Mg3TaSe4 (Cmmm)

This crystal was modelled from Mg3VO4 (Cmmm) by replacing V by Ta, then replacing O by Se.

Method
VASP relaxed the cell in r2SCAN, with PBE PAW potentials (Mg, Se, Ta_pv), a 520 eV cutoff, Gaussian smearing of 0.1 eV. A copy was also relaxed with PBEsol (VASP) and the machine-learned potential MACE-MPA-0.

Computing times, on virtual CPUs of a shared Intel Xeon server
Method | k-points | One run
r2SCAN (VASP) | 7×7×12 | 4.5 min on 2 CPUs
PBEsol (VASP) | 7×7×12 | 3.8 min on 1 CPU
r2SCAN-L (VASP) | 7×7×12 | 4 min on 2 CPUs
LAK (VASP) | 7×7×12 | 5.2 min on 2 CPUs
MACE-MPA-0 | n/a | under 1 s on 1 CPU
One run is the wall time to compute the 8-atom cell from scratch, at fixed geometry with those k-points, plus any analysis of its bands, orbitals and charges, which differs between methods.

A machine-learned potential finds that this structure, once disturbed, distorts and gains at least 51 meV per atom. The density of states is a broadened average over interpolated bands, and can be 20% or more from the value at the Fermi level itself.

Properties
Formation energy (eV/atom): r2SCAN gives −0.945, PBEsol gives −0.825, MACE-MPA-0 gives −0.804
Volume per atom (Å³): r2SCAN gives 19.71, PBEsol gives 19.48, MACE-MPA-0 gives 20.12
Bulk modulus (GPa): MACE-MPA-0 gives 71
Density of states at E_F (states/eV per atom): r2SCAN gives 0.45, PBEsol gives 0.49

It has no band gap in r2SCAN, and the states at the Fermi level are mainly Ta d. The hybrid HSE06 in the program VASP has no result, as it failed a test of convergence.

Stability
At 0 K, MACE-MPA-0 finds it unstable, with imaginary vibration in a supercell of 64 atoms (down to 109i cm⁻¹).

Structure
data_Mg3TaSe4
_symmetry_space_group_name_H-M 'Cmmm'
_symmetry_Int_Tables_number 65
_cell_length_a 7.881
_cell_length_b 10.921
_cell_length_c 3.665
_cell_angle_alpha 90
_cell_angle_beta 90
_cell_angle_gamma 90
loop_
_atom_site_label
_atom_site_fract_x
_atom_site_fract_y
_atom_site_fract_z
Se1 0.2521 0 0.5
Se2 0 0.2537 0
Mg1 0 0 0
Mg2 0.25 0.25 0.5
Ta1 0 0.5 0